Crystal record: DyY2Mn9Pt2 (C2/m)

The starting structure is that of Y3Pt2Ga9 (Immm), with the Y on one of its sites replaced by Dy, and Ga replaced by Mn.

VASP relaxed the atoms and the lattice in PBE, with PBE PAW potentials (Mn_pv, Y_sv, Dy_3, Pt), a 520 eV cutoff, Gaussian smearing of 0.1 eV and 7×7×7 k-points along the computed cell's own vectors. The spins are collinear and spin–orbit coupling is left out, so no moment has an orbital part. An atom's moment is the part within a sphere round it, so the atoms' moments needn't add up to the cell's. In a test, such moments on V to Ni lay typically 0.2 to 0.4 μB from measured ordered moments. In a test, a search of spin orders like the one below ended with antiparallel spins for three in four known antiferromagnets, and with parallel ones for seven in eight ferromagnets.

Computing times, on virtual CPUs of a shared server
Method | k-points | Work | Runs | Total CPU time
PBE (VASP) | 7×7×7 | 1 cell of 14 atoms, relaxed | 26 | 63 h
A total includes any relaxation, mostly from another method's geometry, and further runs for band edges, spin states, other properties or references, whose cells and meshes can differ.

The relaxed crystal lies within 0.1 Å of the higher symmetry Immm. In a test of crystals so near a higher symmetry, about one in twenty had stopped over 1 meV per atom short of its minimum. The 4f electrons of Dy are frozen in the core, as in Dy³⁺, so no computed moment includes theirs. By Hund's rules the free ion has 10 μB, from spin and orbit together, and a crystal's field can lower that. The PBE formation energy is against the pure elements, each relaxed by the same method, and has no fitted corrections. In a test on known compounds, such values lay typically 0.05 eV per atom from measured enthalpies, and over 0.18 in one case of ten. It doesn't show whether the crystal is stable against other compounds.

The crystal is monoclinic, C2/m (No. 12), with a = 15.271 Å, b = 4.034 Å, c = 9.105 Å, β = 126.4°. These and the sites are of the conventional cell, and the computed one has 14 atoms.

Element | Site | Position | Spin moment in PBE, without the 4f electrons of Dy (μB)
Mn | 2c | 0, 0, 1/2 | 3.44
Mn | 4i | 0.6734, 0, 0.0450 | 2.06
Mn | 4i | 0.6738, 0, 0.3060 | −2.08
Mn | 4i | 0.8429, 0, 0.1033 | −2.16
Mn | 4i | 0.1553, 0, 0.4175 | 2.01
Y | 4i | 0.3189, 0, 0.3201 | −0.04
Dy | 2a | 0, 0, 0 | −0.02
Pt | 4i | 0.4991, 0, 0.2778 | 0.03

Property | Method and value
Net spin moment of the 14-atom cell, without the 4f electrons of Dy | PBE gives 3.13 μB
Formation energy | PBE gives −0.116 eV/atom
Volume | PBE gives 16.12 Å³ per atom

In PBE the state given has antiparallel spins that don't cancel, and no gap or one of under 0.1 eV. Its spins started with sizes of 4 μB on Mn. The crystal was first relaxed from a start with parallel spins, and two other patterns of signs were then tried at that geometry. The lower lay 29 meV per atom of Mn below the first state, so it was relaxed in its turn and is the one given. The first had antiparallel spins that don't cancel, with a net moment of 4.01 μB for this cell. An order that wasn't tried may lie lower. The relaxation kept the symmetry of the atoms and their starting spins. Any distortions of under 0.02 Å were then averaged out. The crystal started in the space group Immm and ended in C2/m. That change may belong to this one state at 0 K, and need not be seen in a sample.